BiGaCl6 (R-3)

This crystal was built from BiAlF6 (R-3) by replacing F by Cl, then replacing Al by Ga.

HSE06: hybrid DFT (VASP), gave the structure
r2SCAN: meta-GGA DFT (VASP), relaxed for itself
PET-OMat-S+D3(BJ): machine-learned potential, relaxed for itself
MS2: meta-GGA DFT (GPAW), at the HSE06 geometry

Computing times, on virtual CPUs of a shared AMD EPYC server
Method | k-points | One run
HSE06 (VASP) | 2×2×2 | not given
r2SCAN (VASP) | 5×5×5 | not given
MS2 (GPAW) | 5×5×5 | 10 min on 2 CPUs
RS-DDH (VASP) | 3×3×3 | not given
PET-OMat-S+D3(BJ) | n/a | under 1 s on 1 CPU
One run is the wall time to compute the 8-atom cell from scratch, at fixed geometry with those k-points, plus any analysis of its bands, orbitals and charges, which differs between methods. One run of RS-DDH (VASP) leaves out the run for its permittivity. Semilocal runs correct the energies, forces and stresses of HSE06 (VASP) for a coarse k-mesh, and a single run's time leaves them out.

Spin-orbit coupling is left out of the properties listed below, though the crystal holds Bi. The HSE06 k-mesh is coarse, which can put its gap about 0.1 eV off.

Property | HSE06 | r2SCAN | PET-OMat-S+D3(BJ) | MS2
Band gap (eV) | 3.52 | 2.94 | n/a | 2.71
Formation energy (eV/atom) | −0.999 | −1.140 | −1.268 | n/a
Volume per atom (Å³) | 25.54 | 25.01 | 24.66 | n/a
Bulk modulus (GPa) | 24 | 30 | 31 | n/a
Harmonic-mean electron mass (m_e) | n/a | 0.874 | n/a | n/a
Shear modulus (GPa) | 17 | 19 | 18 | n/a
Debye temperature from elasticity (K) | 232 | 242 | 238 | n/a

In HSE06 the gap is indirect; the valence edge is mainly Cl p; the conduction edge is mainly Ga s, Bi p and Cl p.

At 0 K, PBEsol in the program GPAW finds no imaginary vibration at the zone centre.

The crystal is trigonal (R-3). Its primitive cell in POSCAR format:
BiGaCl6
1.0
3.1901 1.8418 5.7968
-3.1901 1.8418 5.7968
0 -3.6836 5.7968
Cl Ga Bi
6 1 1
Direct
0.7246 0.1114 0.4306
0.2754 0.8886 0.5694
0.1114 0.4306 0.7246
0.8886 0.5694 0.2754
0.4306 0.7246 0.1114
0.5694 0.2754 0.8886
0.5 0.5 0.5
0 0 0

Ga has 6 Cl at 2.38 Å; Bi has 6 Cl at 2.73 Å.